Relaxed structures: Ti2RhN

Films of Ti2RhN with (11-20) faces were cut to different thicknesses. Each has the bulk's composition, and bare surfaces. Indices refer to the conventional cell of the ordered crystal (R-3m). The in-plane lattice was held at the bulk's, and all atoms relaxed.

The (11-20) surface of Ti2RhN (R-3m), 4.4 Å film, relaxed in r2SCAN:
12
Lattice="6.7908 -0.009 0 -1.2657 4.9312 0 0 0 15.9139" pbc="T T F"
N 3.395 -0.004 6.508
Ti 1.876 1.23 6.563
Ti 3.649 3.693 6.563
Rh -0.633 2.466 6.661
Rh 0 0 7.957
Ti 4.352 1.15 7.957
N 2.763 2.461 7.957
Ti 1.173 3.772 7.957
Rh -0.633 2.466 9.253
N 3.395 -0.004 9.406
Ti 1.876 1.23 9.351
Ti 3.649 3.693 9.351

The (11-20) surface of Ti2RhN (R-3m), 4.4 Å film, relaxed in PBEsol:
12
Lattice="6.7687 0.0008 0 -1.2546 4.8878 0 0 0 15.9139" pbc="T T F"
N 3.384 0 6.508
Ti 1.865 1.229 6.577
Ti 3.649 3.66 6.577
Rh -0.627 2.444 6.669
Rh 0 0 7.957
Ti 4.326 1.142 7.957
N 2.757 2.444 7.957
Ti 1.188 3.746 7.957
Rh -0.627 2.444 9.245
Ti 1.865 1.229 9.337
Ti 3.649 3.66 9.337
N 3.384 0 9.406

The (11-20) surface of Ti2RhN (R-3m), 5.8 Å film, relaxed in r2SCAN:
16
Lattice="6.7908 -0.009 0 -1.2657 4.9312 0 0 0 17.3708" pbc="T T F"
N 3.395 -0.004 6.505
Ti 1.806 1.17 6.542
Ti 3.719 3.753 6.542
Rh -0.633 2.466 6.849
Rh 0 0 7.827
N 2.763 2.461 7.825
Ti 4.313 1.129 7.948
Ti 1.212 3.793 7.948
Ti 1.845 1.327 9.423
Ti 3.68 3.595 9.423
N 3.395 -0.004 9.546
Rh -0.633 2.466 9.544
Rh 0 0 10.522
Ti 4.352 1.287 10.829
Ti 1.173 3.635 10.829
N 2.763 2.461 10.866

The (11-20) surface of Ti2RhN (R-3m), 5.8 Å film, relaxed in PBEsol:
16
Lattice="6.7687 0.0008 0 -1.2546 4.8878 0 0 0 17.3708" pbc="T T F"
N 3.384 0 6.507
Ti 1.809 1.18 6.555
Ti 3.705 3.709 6.555
Rh -0.627 2.444 6.861
Rh 0 0 7.846
N 2.757 2.444 7.848
Ti 4.293 1.119 7.954
Ti 1.221 3.769 7.954
Ti 1.848 1.326 9.417
Ti 3.666 3.563 9.417
N 3.384 0 9.523
Rh -0.627 2.444 9.525
Rh 0 0 10.51
Ti 4.333 1.265 10.816
Ti 1.181 3.624 10.816
N 2.757 2.444 10.864

The (11-20) surface of Ti2RhN (R-3m), 7.3 Å film, relaxed in r2SCAN:
20
Lattice="6.7908 -0.009 0 -1.2657 4.9312 0 0 0 18.8277" pbc="T T F"
N 3.395 -0.004 6.495
Ti 1.803 1.179 6.557
Ti 3.722 3.744 6.557
Rh -0.633 2.466 6.782
N 2.763 2.461 7.828
Ti 4.332 1.137 7.908
Ti 1.193 3.785 7.908
Rh 0 0 7.959
N 3.395 -0.004 9.414
Ti 1.857 1.36 9.414
Rh -0.633 2.466 9.414
Ti 3.668 3.563 9.414
Rh 0 0 10.868
Ti 4.332 1.137 10.919
Ti 1.193 3.785 10.919
N 2.763 2.461 11
Rh -0.633 2.466 12.045
N 3.395 -0.004 12.333
Ti 1.803 1.179 12.27
Ti 3.722 3.744 12.27

The (11-20) surface of Ti2RhN (R-3m), 7.3 Å film, relaxed in PBEsol:
20
Lattice="6.7687 0.0008 0 -1.2546 4.8878 0 0 0 18.8277" pbc="T T F"
N 3.384 0 6.497
Ti 1.796 1.181 6.58
Ti 3.718 3.708 6.58
Rh -0.627 2.444 6.808
N 2.757 2.444 7.848
Ti 4.31 1.125 7.912
Ti 1.204 3.763 7.912
Rh 0 0 7.99
N 3.384 0 9.414
Ti 1.858 1.357 9.414
Rh -0.627 2.444 9.414
Ti 3.656 3.532 9.414
Rh 0 0 10.837
Ti 4.31 1.125 10.915
Ti 1.204 3.763 10.915
N 2.757 2.444 10.98
Rh -0.627 2.444 12.02
Ti 1.796 1.181 12.247
Ti 3.718 3.708 12.247
N 3.384 0 12.33

The (11-20) surface of Ti2RhN (R-3m), 8.7 Å film, relaxed in r2SCAN:
24
Lattice="6.7908 -0.009 0 -1.2657 4.9312 0 0 0 20.2846" pbc="T T F"
N 3.395 -0.004 6.48
Ti 1.833 1.202 6.516
Ti 3.692 3.72 6.516
Rh -0.633 2.466 6.831
N 2.763 2.461 7.84
Rh 0 0 7.933
Ti 4.338 1.132 7.905
Ti 1.188 3.79 7.905
N 3.395 -0.004 9.4
Ti 1.835 1.355 9.381
Ti 3.69 3.567 9.381
Rh -0.633 2.466 9.522
Rh 0 0 10.763
Ti 4.323 1.101 10.903
N 2.763 2.461 10.885
Ti 1.202 3.821 10.903
N 3.395 -0.004 12.444
Ti 1.82 1.325 12.38
Rh -0.633 2.466 12.351
Ti 3.705 3.598 12.38
Rh 0 0 13.454
Ti 4.325 1.255 13.769
N 2.763 2.461 13.805
Ti 1.201 3.668 13.769

The (11-20) surface of Ti2RhN (R-3m), 8.7 Å film, relaxed in PBEsol:
24
Lattice="6.7687 0.0008 0 -1.2546 4.8878 0 0 0 20.2846" pbc="T T F"
N 3.384 0 6.486
Ti 1.819 1.199 6.551
Ti 3.695 3.69 6.551
Rh -0.627 2.444 6.864
Ti 4.313 1.121 7.915
N 2.757 2.444 7.859
Ti 1.201 3.768 7.915
Rh 0 0 7.974
N 3.384 0 9.401
Ti 1.84 1.353 9.38
Ti 3.674 3.536 9.38
Rh -0.627 2.444 9.524
Rh 0 0 10.76
Ti 4.301 1.092 10.905
N 2.757 2.444 10.884
Ti 1.213 3.797 10.905
Rh -0.627 2.444 12.31
N 3.384 0 12.426
Ti 1.829 1.324 12.37
Ti 3.685 3.565 12.37
Rh 0 0 13.421
Ti 4.322 1.246 13.734
Ti 1.192 3.643 13.734
N 2.757 2.444 13.799
